Computed properties of B3P2As (Imm2)

The starting structure is that of BP (F-43m), with 1/3 of the P replaced by As in one ordered arrangement.

Structure relaxed by r2SCAN in the program VASP. Also run on that structure: the hybrid HSE06@PBE (GPAW). Relaxed separately: PBEsol (VASP) and the machine-learned potential PET-OMat-S+D3(BJ).

Computing times, on virtual CPUs of a shared AMD EPYC server
Method | k-points | One run
r2SCAN (VASP) | 8×8×8 | not given
r2SCAN (GPAW) | 8×8×8 | 3.5 min on 8 CPUs
PBEsol (VASP) | 8×8×8 | not given
SCAN (GPAW) | 8×8×8 | 8.2 min on 4 CPUs
HSE06@PBE (GPAW) | 5×5×5 | 4 min on 2 CPUs
PET-OMat-S+D3(BJ) | n/a | under 1 s on 1 CPU
One run is the wall time to compute the 6-atom cell from scratch, at fixed geometry with those k-points, plus any analysis of its bands, orbitals and charges, which differs between methods.

The formation energy's elemental references include orthorhombic P. The hardness isn't simulated, but is estimated as 0.151 times the shear modulus, by Teter's empirical rule. In tests on known covalent crystals, that was typically within 20% of the measured hardness, and at times 50% off. It leaves out the hardening of real samples by alloying, dopants and other defects.

Property | Method and value
Band gap (eV) | r2SCAN gives 1.33, HSE06@PBE gives 1.83, PBEsol gives 1.02
Formation energy (eV/atom) | r2SCAN gives −0.358, PBEsol gives −0.294, PET-OMat-S+D3(BJ) gives −0.309
Volume per atom (Å³) | r2SCAN gives 12.29, PBEsol gives 12.20, PET-OMat-S+D3(BJ) gives 12.09
Bulk modulus (GPa) | PBEsol gives 160, PET-OMat-S+D3(BJ) gives 149
Vickers hardness estimate (GPa) | PBEsol gives 22.7, PET-OMat-S+D3(BJ) gives 21.3
Harmonic-mean hole mass (m_e) | r2SCAN gives 0.26, PBEsol gives 0.27

In r2SCAN the gap is indirect; the valence edge is mainly B p, P p and As p.

At 0 K, PBEsol finds no imaginary vibration at the zone centre.

Orthorhombic, Imm2 (No. 44), with a = 3.263 Å, b = 9.788 Å, c = 4.617 Å
B 2a (0, 0, 0.982), 4d (0, 0.327, 0.009)
P 4d (0, 0.168, 0.751)
As 2b (1/2, 0, 0.249)